Relaxed structures: BaCO3

In BaCO3, every Ba atom was replaced by Ca or Sr. Each began in the structure of BaCO3, and the atoms and the lattice relaxed within its symmetry.

BaCO3 (Imm2), relaxed in HSE06 (VASP):
{"group": "Imm2", "cell": {"a": 4.138, "b": 7.22, "c": 5.416}, "sites": [["Ba", "2a", 0, 0, 0.9986], ["C", "2b", 0, 0.5, 0.9395], ["O", "2b", 0, 0.5, 0.1756], ["O", "4d", 0, 0.3477, 0.8142]]}

BaCO3 (Imm2), relaxed in PBEsol (VASP):
{"group": "Imm2", "cell": {"a": 4.084, "b": 7.156, "c": 5.374}, "sites": [["Ba", "2a", 0, 0, 0.0023], ["C", "2b", 0, 0.5, 0.9391], ["O", "2b", 0, 0.5, 0.1786], ["O", "4d", 0, 0.3453, 0.8111]]}

BaCO3 (Imm2), relaxed in BEEF-vdW (VASP):
{"group": "Imm2", "cell": {"a": 4.18, "b": 7.319, "c": 5.487}, "sites": [["Ba", "2a", 0, 0, 0.9988], ["C", "2b", 0, 0.5, 0.9396], ["O", "2b", 0, 0.5, 0.1749], ["O", "4d", 0, 0.348, 0.8144]]}

BaCO3 (Imm2), relaxed in LDA (SIESTA):
{"group": "Imm2", "cell": {"a": 4.045, "b": 7.052, "c": 5.293}, "sites": [["Ba", "2a", 0, 0, 0.0065], ["C", "2b", 0, 0.5, 0.9384], ["O", "2b", 0, 0.5, 0.1818], ["O", "4d", 0, 0.3428, 0.8077]]}

CaCO3 (Imm2), unstable to distortion according to a learned potential, relaxed in HSE06 (VASP):
{"group": "Imm2", "cell": {"a": 3.601, "b": 6.671, "c": 5.022}, "sites": [["C", "2b", 0, 0.5, 0.9424], ["Ca", "2a", 0, 0, 0.9916], ["O", "2b", 0, 0.5, 0.1961], ["O", "4d", 0, 0.3363, 0.806]]}

CaCO3 (Imm2), unstable to distortion according to a learned potential, relaxed in PBEsol (VASP):
{"group": "Imm2", "cell": {"a": 3.547, "b": 6.623, "c": 4.995}, "sites": [["C", "2b", 0, 0.5, 0.942], ["Ca", "2a", 0, 0, 0.9955], ["O", "2b", 0, 0.5, 0.1985], ["O", "4d", 0, 0.3339, 0.803]]}

CaCO3 (Imm2), unstable to distortion according to a learned potential, relaxed in r2SCAN (VASP):
{"group": "Imm2", "cell": {"a": 3.563, "b": 6.65, "c": 5.012}, "sites": [["C", "2b", 0, 0.5, 0.9418], ["Ca", "2a", 0, 0, 0.9962], ["O", "2b", 0, 0.5, 0.1966], ["O", "4d", 0, 0.3349, 0.8037]]}

CaCO3 (Imm2), unstable to distortion according to a learned potential, relaxed in BEEF-vdW (VASP):
{"group": "Imm2", "cell": {"a": 3.64, "b": 6.777, "c": 5.089}, "sites": [["C", "2b", 0, 0.5, 0.9427], ["Ca", "2a", 0, 0, 0.9903], ["O", "2b", 0, 0.5, 0.1957], ["O", "4d", 0, 0.3371, 0.8067]]}

CaCO3 (Imm2), unstable to distortion according to a learned potential, relaxed in LDA (SIESTA):
{"group": "Imm2", "cell": {"a": 3.479, "b": 6.503, "c": 4.918}, "sites": [["C", "2b", 0, 0.5, 0.9413], ["Ca", "2a", 0, 0, 0.0013], ["O", "2b", 0, 0.5, 0.2017], ["O", "4d", 0, 0.331, 0.7989]]}

SrCO3 (Imm2), relaxed in PBEsol (VASP):
{"group": "Imm2", "cell": {"a": 3.801, "b": 6.867, "c": 5.184}, "sites": [["C", "2b", 0, 0.5, 0.9404], ["O", "2b", 0, 0.5, 0.188], ["O", "4d", 0, 0.3393, 0.807], ["Sr", "2a", 0, 0, 0.9997]]}

SrCO3 (Imm2), relaxed in r2SCAN (VASP):
{"group": "Imm2", "cell": {"a": 3.824, "b": 6.894, "c": 5.205}, "sites": [["C", "2b", 0, 0.5, 0.9403], ["O", "2b", 0, 0.5, 0.1862], ["O", "4d", 0, 0.3401, 0.808], ["Sr", "2a", 0, 0, 0.9998]]}

SrCO3 (Imm2), relaxed in BEEF-vdW (VASP):
{"group": "Imm2", "cell": {"a": 3.89, "b": 7.024, "c": 5.285}, "sites": [["C", "2b", 0, 0.5, 0.941], ["O", "2b", 0, 0.5, 0.1847], ["O", "4d", 0, 0.3422, 0.8103], ["Sr", "2a", 0, 0, 0.9957]]}

SrCO3 (Imm2), relaxed in LDA (SIESTA):
{"group": "Imm2", "cell": {"a": 3.745, "b": 6.752, "c": 5.106}, "sites": [["C", "2b", 0, 0.5, 0.9398], ["O", "2b", 0, 0.5, 0.1913], ["O", "4d", 0, 0.3365, 0.8033], ["Sr", "2a", 0, 0, 0.0044]]}

SrCO3 (Imm2), held on the lattice of BaCO3, relaxed in HSE06 (VASP):
{"group": "Imm2", "cell": {"a": 4.138, "b": 7.22, "c": 5.416}, "sites": [["C", "2b", 0, 0.5, 0.9443], ["O", "2b", 0, 0.5, 0.1828], ["O", "4d", 0, 0.3471, 0.8202], ["Sr", "2a", 0, 0, 0.9746]]}

SrCO3 (Imm2), held on the lattice of BaCO3, relaxed in PBEsol (VASP):
{"group": "Imm2", "cell": {"a": 4.084, "b": 7.156, "c": 5.374}, "sites": [["C", "2b", 0, 0.5, 0.9434], ["O", "2b", 0, 0.5, 0.1853], ["O", "4d", 0, 0.3446, 0.8165], ["Sr", "2a", 0, 0, 0.9804]]}

SrCO3 (Imm2), held on the lattice of BaCO3, relaxed in r2SCAN (VASP):
{"group": "Imm2", "cell": {"a": 4.13, "b": 7.194, "c": 5.411}, "sites": [["C", "2b", 0, 0.5, 0.9432], ["O", "2b", 0, 0.5, 0.1828], ["O", "4d", 0, 0.3457, 0.8176], ["Sr", "2a", 0, 0, 0.9808]]}

SrCO3 (Imm2), held on the lattice of BaCO3, relaxed in BEEF-vdW (VASP):
{"group": "Imm2", "cell": {"a": 4.18, "b": 7.319, "c": 5.487}, "sites": [["C", "2b", 0, 0.5, 0.9441], ["O", "2b", 0, 0.5, 0.182], ["O", "4d", 0, 0.3474, 0.8202], ["Sr", "2a", 0, 0, 0.9755]]}

SrCO3 (Imm2), held on the lattice of BaCO3, relaxed in LDA (SIESTA):
{"group": "Imm2", "cell": {"a": 4.045, "b": 7.052, "c": 5.293}, "sites": [["C", "2b", 0, 0.5, 0.9423], ["O", "2b", 0, 0.5, 0.188], ["O", "4d", 0, 0.3422, 0.8118], ["Sr", "2a", 0, 0, 0.9881]]}
